Crystal record: La2Al3Si (Pmm2)

The starting structure is a calculated one from the Alexandria database (agm003412052).

The geometry is from r2SCAN (our DFT code, 500 eV cutoff) under symmetry constraints. Values from the hybrid HSE06 (our DFT code) follow a separate relaxation.

Computing times, on virtual CPUs of a shared AMD EPYC server
Method | k-points | One run
r2SCAN (our DFT code) | 9×9×5 | 74 s on 1 CPU
r2SCAN+D3(BJ) (our DFT code) | 9×9×5 | 48 s on 1 CPU
OFR2 (VASP) | 9×9×5 | not given
HISS (our DFT code) | 7×7×4 | 2 min on 2 CPUs
HSE06 (our DFT code) | 7×7×4 | 1.8 min on 2 CPUs
One run is the wall time to compute the 6-atom cell from scratch, at fixed geometry with those k-points, plus any analysis of its bands, orbitals and charges, which differs between methods.

The plasma energy is the unscreened one, from the bands' slopes on the Fermi surface, which was sampled on a fine grid of its own, and not on the k-mesh. It is not the plasmon's energy, which is shifted by transitions between bands. Among metals that have been measured, Drude fits to optical data mostly come within 10% of such values for simple and noble metals. They are up to about 40% lower for transition metals and their compounds, and lower still for strongly correlated ones. The mean over directions is a root mean square. The resistivity is only the part that phonons cause in a perfect, ordered crystal, by the Boltzmann equation with harmonic phonons and no thermal expansion. In tests, half of 74 compounds measured 1.1 to 2 times r2SCAN's value, or 1.2 to 2.1 times PBEsol's, in part from their defects. A quarter measured more, carbides often several times as much, and a few about a third less than was computed. The mean over directions is the inverse of the mean conductivity, and is near a polycrystal's value. HSE06 tends to make a metal's bands too wide and its moments too large, so a GGA is often nearer to measurement.

data_La2Al3Si
_symmetry_space_group_name_H-M 'Pmm2'
_symmetry_Int_Tables_number 25
_cell_length_a 4.351
_cell_length_b 4.462
_cell_length_c 7.534
_cell_angle_alpha 90
_cell_angle_beta 90
_cell_angle_gamma 90
loop_
_atom_site_label
_atom_site_fract_x
_atom_site_fract_y
_atom_site_fract_z
Al1 0 0.5 0.3228
Al2 0 0.5 0.6613
Al3 0.5 0.5 0.8303
Si1 0.5 0.5 0.158
La1 0 0 0.9995
La2 0.5 0 0.4844

Property | r2SCAN | HSE06
Formation energy (eV/atom) | −0.640 | −0.684
Volume per atom (Å³) | 24.38 | 24.09
Resistivity from phonons at 300 K (mean over directions), in μΩ cm | 39.9 | n/a
Drude plasma energy (mean over directions), in eV | 3.17 | n/a

It has no band gap in r2SCAN, and the states at the Fermi level are mainly La d. It has none in HISS or HSE06 either.

At 0 K, r2SCAN finds no imaginary vibration in a supercell of 108 atoms.